Ca5Mn5O13 (P4/m)

This crystal was modelled from Sr5Mn5O13 (P4/m) by replacing Sr by Ca.

The geometry is from r2SCAN (our DFT code, 500 eV cutoff) under symmetry constraints. Values from PBEsol (our DFT code) and the machine-learned potential PET-OMat-S follow a separate relaxation.

Computing times, on virtual CPUs of a shared Intel Xeon server
Method | k-points | One run
r2SCAN (our DFT code) | 4×4×9 | 3.8 min on 2 CPUs
r2SCAN (VASP) | 4×4×9 | not given
PBEsol (our DFT code) | 4×4×9 | 2.5 min on 2 CPUs
r2SCAN+rVV10 (our DFT code) | 4×4×9 | 2.1 min on 2 CPUs
HSE06 (our DFT code) | 4×4×9 | 2.1 min on 16 CPUs
PET-OMat-S | n/a | under 1 s on 1 CPU
PBEsol+DMFT (w2dynamics) | 10×4×4 | not given
One run is the wall time to compute the 23-atom cell from scratch, at fixed geometry with those k-points, plus any analysis of its bands, orbitals and charges, which differs between methods. DMFT's k-points and times are for primitive cells, which can have fewer atoms, and one run covers its bands and all the iterations of its loop.

A machine-learned potential finds that this structure, once disturbed, distorts and gains at least 14 meV per atom. r2SCAN often misses the gap of magnetic compounds like this one. The formation energy's elemental references include antiferromagnetic fcc Mn. The density of states is a broadened average over interpolated bands, and can be 20% or more from the value at the Fermi level itself. Bulk Ca5Mn5O13 was computed with parallel spins. At its relaxed geometry under PBEsol, the lower of two antiparallel starts ends about 40 meV per magnetic atom lower, so the moment, gap and stability given are not the ground state's.

Tetragonal, P4/m (No. 83), with a = 8.304 Å, c = 3.779 Å
O 1c (1/2, 1/2, 0), 4j (0.339, 0.080, 0), 4k (0.108, 0.212, 1/2), 4k (0.455, 0.275, 1/2)
Mn 1d (1/2, 1/2, 1/2), 4k (0.314, 0.093, 1/2)
Ca 1a (0, 0, 0), 4j (0.218, 0.381, 0)

Property | r2SCAN | PBEsol | PET-OMat-S
Formation energy (eV/atom) | −2.625 | −2.332 | n/a
Spin moment per atom (μB) | 0.83 | 0.82 | n/a
Volume per atom (Å³) | 11.33 | 11.14 | 11.92
Density of states within 0.4 eV of E_F (states/eV per atom) | 0.06 | 0.14 | n/a

It has no band gap in r2SCAN, and the states at the Fermi level are mainly Mn d and O p. Dynamical mean-field theory (PBEsol+DMFT in w2dynamics; U = 6.8 eV and J = 0.76 eV on Mn d; a static U of 8 eV on O p) describes the paramagnet at 600 K. Such results depend on U and J, and a gap is typically 0.6 eV off. The paramagnet is an insulator, whose states are 66% Mn d just below the gap and 77% just above. It has a gap of about 1.1 eV and unscreened d moments of up to 3.8 μB. These are doubtful, since the loop parted the Mn sites' d counts by 0.3 electrons, which may be an artefact of its fixed density.

At 0 K, PET-OMat-S finds it unstable against strain.